Computed properties of Fe2RuNi2 (I4mm)

This crystal was built from Fe2CoNi2 (Fmm2; itself made from Fe by substitution) by replacing Co by Ru.

The geometry is from PBEsol (VASP, 500 eV cutoff) under symmetry constraints. Single-point runs followed with rSCAN (VASP). Values from the machine-learned potential PET-OMat-S follow a separate relaxation.

Computing times, on virtual CPUs of a shared server
Method | k-points | One run
PBEsol (VASP) | 14×14×14 | 2 min on 8 CPUs
rSCAN (VASP) | 14×14×14 | 9.4 min on 12 CPUs
PET-OMat-S | n/a | under 1 s on 1 CPU
One run is the wall time to compute the 5-atom cell from scratch, at fixed geometry with those k-points, plus any analysis of its bands, orbitals and charges, which differs between methods.

The density of states is a broadened average over interpolated bands, and can be 20% or more from the value at the Fermi level itself. The spins were started parallel, and another order may lie lower.

The crystal is tetragonal (I4mm). Its primitive cell in POSCAR format:
Fe2RuNi2
1.0
1.7902 1.7902 0
-1.7902 1.7902 0
1.7902 0 8.8086
Fe Ru Ni
2 1 2
Direct
0.6035 0.3965 0.7929
0.7979 0.2021 0.4042
0.0019 0.9981 0.9961
0.2007 0.7993 0.5987
0.396 0.604 0.2081

Property | Method and value
Formation energy (eV/atom) | PBEsol gives 0.054, PET-OMat-S gives 0.055
Spin moment per atom (μB) | PBEsol gives 1.06, rSCAN gives 1.26
Volume per atom (Å³) | PBEsol gives 11.29, PET-OMat-S gives 11.79
Bulk modulus (GPa) | PET-OMat-S gives 177
Density of states at E_F (states/eV per atom) | PBEsol gives 1.02, rSCAN gives 0.79

It has no band gap in PBEsol, and the states at the Fermi level are mainly Fe d, Ni d and Ru d. In Quantum ESPRESSO, PBEsol converged to another spin state.

At 0 K, PET-OMat-S finds no imaginary vibration in a supercell of 80 atoms. In PBEsol it is unstable against its elements.